Orthorhombic Co2IrPt from first principles

This crystal was derived from Ru2IrPt (Pmm2; itself made from Ru by substitution) by replacing Ru by Co.

The DFT code relaxed the cell in PBEsol, with the DFT code's soft PAW datasets, plane waves to 420 eV, Gaussian smearing of 0.1 eV. A copy was also relaxed with the machine-learned potential PET-OMat-S.

Computing times, on virtual CPUs of a shared Intel Xeon (Granite Rapids) server
Method | k-points | One run
PBEsol | 13×8×8 | 2.4 min on 2 CPUs
PET-OMat-S | n/a | under 1 s on 1 CPU
One run is the wall time to compute the 4-atom cell from scratch, at fixed geometry with those k-points, plus any analysis of its bands, orbitals and charges, which differs between methods.

The density of states is a broadened average over interpolated bands, and can be 20% or more from the value at the Fermi level itself. The Fermi velocity is from interpolated bands, which at times puts it 10 to 20% too low. Bulk Co2IrPt was computed with parallel spins. At its relaxed geometry under PBEsol, the lower of two antiparallel starts ends about 85 meV per magnetic atom higher, and no other order was tried.

The crystal is orthorhombic (Pmm2). Its primitive cell in fractional coordinates:
a, b, c = 2.654, 4.181, 4.628 Å; α, β, γ = 90°, 90°, 90°
Co 0.5 0.5 0.8444
Co 0 0.5 0.3233
Ir 0.5 0 0.1669
Pt 0 0 0.6654

At 0 K, PET-OMat-S finds no imaginary vibration in a supercell of 64 atoms. In PBEsol it is unstable against its elements.

Formation energy (eV/atom): PBEsol gives 0.025, PET-OMat-S gives 0.009
Spin moment per atom (μB): PBEsol gives 1.10
Volume per atom (Å³): PBEsol gives 12.84, PET-OMat-S gives 13.30
Bulk modulus (GPa): PET-OMat-S gives 200
Density of states at E_F (states/eV per atom): PBEsol gives 0.95
Mean Fermi velocity (10⁵ m/s): PBEsol gives 3.2

It has no band gap in PBEsol, and the states at the Fermi level are mainly Co d and Ir d.